Relaxed structures: SnPtSe4

A uniaxial stress strained SnPtSe4 along [010]. Positive strain is tensile. Indices refer to the conventional cell of the ordered crystal (P2/c). The atoms and the rest of the lattice relaxed, so that the only stress is the imposed one.

SnPtSe4 (P2/c), -0.8% uniaxial strain along [010], relaxed in rev-vdW-DF2 (VASP):
{"group": "P2/c", "cell": {"a": 5.867, "b": 7.579, "c": 6.554, "beta": 95.92}, "sites": [["Pt", "2e", 0, 0.3791, 0.75], ["Se", "4g", 0.2392, 0.3895, 0.4504], ["Se", "4g", 0.2619, 0.1444, 0.9251], ["Sn", "2e", 0, 0.1214, 0.25]]}

SnPtSe4 (P2/c), -1.6% uniaxial strain along [010], relaxed in rev-vdW-DF2 (VASP):
{"group": "P2/c", "cell": {"a": 5.897, "b": 7.518, "c": 6.566, "beta": 95.44}, "sites": [["Pt", "2e", 0, 0.3791, 0.75], ["Se", "4g", 0.2386, 0.3892, 0.4495], ["Se", "4g", 0.2612, 0.1443, 0.9242], ["Sn", "2e", 0, 0.1211, 0.25]]}

SnPtSe4 (P2/c), -2.4% uniaxial strain along [010], relaxed in rev-vdW-DF2 (VASP):
{"group": "P2/c", "cell": {"a": 5.925, "b": 7.457, "c": 6.577, "beta": 95.01}, "sites": [["Pt", "2e", 0, 0.3792, 0.75], ["Se", "4g", 0.2381, 0.3889, 0.4489], ["Se", "4g", 0.2607, 0.1442, 0.9235], ["Sn", "2e", 0, 0.121, 0.25]]}

SnPtSe4 (P2/c), -2.4% uniaxial strain along [010], other dimensions held, relaxed in rev-vdW-DF2 (VASP):
{"group": "P2/c", "cell": {"a": 5.788, "b": 7.457, "c": 6.554, "beta": 95.81}, "sites": [["Pt", "2e", 0, 0.3787, 0.75], ["Se", "4g", 0.2435, 0.3889, 0.4511], ["Se", "4g", 0.2679, 0.1436, 0.9267], ["Sn", "2e", 0, 0.1208, 0.25]]}
